Relaxed structures: CdSiAs2

In CdSiAs2, one Cd atom in 10 was replaced by Ga, Au or Hg. All runs used one cell of 40 atoms, in which the atoms and the lattice relaxed.

CdSiAs2 (I-42d), relaxed in vdW-DF3-opt1 (Quantum ESPRESSO):
{"group": "I-42d", "cell": {"a": 5.917, "c": 11.018}, "sites": [["As", "8d", 0.2129, 0.25, 0.625], ["Cd", "4a", 0, 0, 0], ["Si", "4b", 0, 0, 0.5]]}

CdSiAs2 (I-42d), relaxed in r2SCAN+D3(BJ)-ATM (our DFT code):
{"group": "I-42d", "cell": {"a": 5.896, "c": 10.888}, "sites": [["As", "8d", 0.2097, 0.25, 0.625], ["Cd", "4a", 0, 0, 0], ["Si", "4b", 0, 0, 0.5]]}

Ga substituting for Cd in CdSiAs2 (I-42d), 1 in 10, relaxed in r2SCAN (our DFT code):
{"group": "I-4", "cell": {"a": 13.197, "c": 10.982}, "sites": [["As", "8g", 0.0341, 0.1418, 0.1253], ["As", "8g", 0.0398, 0.6597, 0.3705], ["As", "8g", 0.0572, 0.6352, 0.8734], ["As", "8g", 0.0686, 0.1581, 0.6227], ["As", "8g", 0.2351, 0.7419, 0.1238], ["Cd", "2b", 0, 0, 0.5], ["Cd", "8g", 0.0981, 0.8014, 0.7477], ["Cd", "8g", 0.0994, 0.3003, 0.0014], ["Ga", "2c", 0, 0.5, 0.25], ["Si", "2a", 0, 0, 0], ["Si", "2d", 0, 0.5, 0.75], ["Si", "8g", 0.1004, 0.7983, 0.2485], ["Si", "8g", 0.1009, 0.3023, 0.5001]]}

Ga substituting for Cd in CdSiAs2 (I-42d), 1 in 10, relaxed in PBEsol (our DFT code):
{"group": "I-4", "cell": {"a": 13.105, "c": 11.007}, "sites": [["As", "8g", 0.0353, 0.1423, 0.1256], ["As", "8g", 0.0405, 0.6586, 0.3708], ["As", "8g", 0.0566, 0.6366, 0.8732], ["As", "8g", 0.0677, 0.1573, 0.6225], ["As", "8g", 0.2369, 0.7428, 0.1236], ["Cd", "2b", 0, 0, 0.5], ["Cd", "8g", 0.0977, 0.8017, 0.7475], ["Cd", "8g", 0.099, 0.3003, 0.0018], ["Ga", "2c", 0, 0.5, 0.25], ["Si", "2a", 0, 0, 0], ["Si", "2d", 0, 0.5, 0.75], ["Si", "8g", 0.1007, 0.7981, 0.2483], ["Si", "8g", 0.1012, 0.3023, 0.5001]]}

Ga substituting for Cd in CdSiAs2 (I-42d), 1 in 10, relaxed in r2SCAN+D3(BJ)-ATM (our DFT code):
{"group": "I-4", "cell": {"a": 13.149, "c": 10.923}, "sites": [["As", "8g", 0.0342, 0.1418, 0.1253], ["As", "8g", 0.0398, 0.6596, 0.3703], ["As", "8g", 0.0572, 0.6353, 0.8734], ["As", "8g", 0.0685, 0.1581, 0.6226], ["As", "8g", 0.2351, 0.742, 0.1238], ["Cd", "2b", 0, 0, 0.5], ["Cd", "8g", 0.0981, 0.8014, 0.7476], ["Cd", "8g", 0.0995, 0.3004, 0.0015], ["Ga", "2c", 0, 0.5, 0.25], ["Si", "2a", 0, 0, 0], ["Si", "2d", 0, 0.5, 0.75], ["Si", "8g", 0.1004, 0.7983, 0.2486], ["Si", "8g", 0.1009, 0.3024, 0.5001]]}

Au substituting for Cd in CdSiAs2 (I-42d), 1 in 10, spin-polarized, relaxed in r2SCAN (our DFT code):
{"group": "I-4", "cell": {"a": 13.235, "c": 10.868}, "sites": [["As", "8g", 0.0334, 0.1416, 0.1253], ["As", "8g", 0.041, 0.6632, 0.3649], ["As", "8g", 0.0583, 0.6333, 0.8762], ["As", "8g", 0.0651, 0.1592, 0.6231], ["As", "8g", 0.2352, 0.7438, 0.1229], ["Au", "2c", 0, 0.5, 0.25], ["Cd", "2b", 0, 0, 0.5], ["Cd", "8g", 0.0986, 0.303, 0.0045], ["Cd", "8g", 0.1003, 0.7995, 0.7508], ["Si", "2a", 0, 0, 0], ["Si", "2d", 0, 0.5, 0.75], ["Si", "8g", 0.0992, 0.301, 0.4964], ["Si", "8g", 0.1017, 0.8017, 0.249]]}

Au substituting for Cd in CdSiAs2 (I-42d), 1 in 10, spin-polarized, relaxed in PBEsol (our DFT code) (doubtful):
{"group": "I-4", "cell": {"a": 13.137, "c": 10.896}, "sites": [["As", "8g", 0.0346, 0.1427, 0.1249], ["As", "8g", 0.0419, 0.661, 0.3658], ["As", "8g", 0.0576, 0.6348, 0.8759], ["As", "8g", 0.0639, 0.1586, 0.6232], ["As", "8g", 0.2363, 0.7437, 0.1235], ["Au", "2c", 0, 0.5, 0.25], ["Cd", "2b", 0, 0, 0.5], ["Cd", "8g", 0.0992, 0.3027, 0.0031], ["Cd", "8g", 0.1002, 0.8, 0.7509], ["Si", "2a", 0, 0, 0], ["Si", "2d", 0, 0.5, 0.75], ["Si", "8g", 0.0988, 0.3012, 0.4966], ["Si", "8g", 0.1015, 0.8011, 0.2497]]}

Au substituting for Cd in CdSiAs2 (I-42d), 1 in 10, spin-polarized, relaxed in r2SCAN+D3(BJ)-ATM (our DFT code):
{"group": "I-4", "cell": {"a": 13.186, "c": 10.814}, "sites": [["As", "8g", 0.0335, 0.1416, 0.1253], ["As", "8g", 0.0411, 0.6633, 0.3648], ["As", "8g", 0.0582, 0.6334, 0.8762], ["As", "8g", 0.0649, 0.1592, 0.6231], ["As", "8g", 0.2353, 0.7439, 0.1229], ["Au", "2c", 0, 0.5, 0.25], ["Cd", "2b", 0, 0, 0.5], ["Cd", "8g", 0.0986, 0.3031, 0.0046], ["Cd", "8g", 0.1004, 0.7995, 0.7509], ["Si", "2a", 0, 0, 0], ["Si", "2d", 0, 0.5, 0.75], ["Si", "8g", 0.0991, 0.301, 0.4963], ["Si", "8g", 0.1018, 0.8019, 0.249]]}

Hg substituting for Cd in CdSiAs2 (I-42d), 1 in 10, relaxed in r2SCAN (our DFT code):
{"group": "I-4", "cell": {"a": 13.23, "c": 10.95}, "sites": [["As", "8g", 0.034, 0.1418, 0.1251], ["As", "8g", 0.0426, 0.666, 0.3758], ["As", "8g", 0.0581, 0.6339, 0.8747], ["As", "8g", 0.0665, 0.1581, 0.6248], ["As", "8g", 0.2335, 0.7417, 0.1252], ["Cd", "2b", 0, 0, 0.5], ["Cd", "8g", 0.0998, 0.2994, 0.9994], ["Cd", "8g", 0.0999, 0.8, 0.7496], ["Hg", "2c", 0, 0.5, 0.25], ["Si", "2a", 0, 0, 0], ["Si", "2d", 0, 0.5, 0.75], ["Si", "8g", 0.0998, 0.7999, 0.2499], ["Si", "8g", 0.1, 0.3003, 0.5]]}

Hg substituting for Cd in CdSiAs2 (I-42d), 1 in 10, relaxed in PBEsol (our DFT code):
{"group": "I-4", "cell": {"a": 13.137, "c": 10.971}, "sites": [["As", "8g", 0.0352, 0.1424, 0.1251], ["As", "8g", 0.0433, 0.6647, 0.3758], ["As", "8g", 0.0574, 0.6352, 0.8747], ["As", "8g", 0.0652, 0.1574, 0.6248], ["As", "8g", 0.2348, 0.7422, 0.1253], ["Cd", "2b", 0, 0, 0.5], ["Cd", "8g", 0.0998, 0.2993, 0.9992], ["Cd", "8g", 0.0999, 0.8, 0.7496], ["Hg", "2c", 0, 0.5, 0.25], ["Si", "2a", 0, 0, 0], ["Si", "2d", 0, 0.5, 0.75], ["Si", "8g", 0.0998, 0.7999, 0.25], ["Si", "8g", 0.1, 0.3003, 0.5]]}

Hg substituting for Cd in CdSiAs2 (I-42d), 1 in 10, relaxed in vdW-DF3-opt1 (Quantum ESPRESSO):
{"group": "I-4", "cell": {"a": 13.231, "c": 11.026}, "sites": [["As", "8g", 0.0354, 0.1424, 0.1251], ["As", "8g", 0.0434, 0.665, 0.376], ["As", "8g", 0.0574, 0.6352, 0.8748], ["As", "8g", 0.065, 0.1574, 0.6249], ["As", "8g", 0.2348, 0.7423, 0.1252], ["Cd", "2b", 0, 0, 0.5], ["Cd", "8g", 0.0998, 0.2993, 0.9993], ["Cd", "8g", 0.1, 0.7999, 0.7496], ["Hg", "2c", 0, 0.5, 0.25], ["Si", "2a", 0, 0, 0], ["Si", "2d", 0, 0.5, 0.75], ["Si", "8g", 0.0998, 0.8, 0.25], ["Si", "8g", 0.1, 0.3003, 0.5]]}

Hg substituting for Cd in CdSiAs2 (I-42d), 1 in 10, relaxed in r2SCAN+D3(BJ)-ATM (our DFT code):
{"group": "I-4", "cell": {"a": 13.179, "c": 10.899}, "sites": [["As", "8g", 0.0341, 0.1418, 0.1251], ["As", "8g", 0.0427, 0.6659, 0.3759], ["As", "8g", 0.058, 0.634, 0.8747], ["As", "8g", 0.0664, 0.158, 0.6248], ["As", "8g", 0.2336, 0.7417, 0.1252], ["Cd", "2b", 0, 0, 0.5], ["Cd", "8g", 0.0998, 0.2994, 0.9993], ["Cd", "8g", 0.0999, 0.8, 0.7496], ["Hg", "2c", 0, 0.5, 0.25], ["Si", "2a", 0, 0, 0], ["Si", "2d", 0, 0.5, 0.75], ["Si", "8g", 0.0998, 0.7999, 0.25], ["Si", "8g", 0.1, 0.3003, 0.5]]}
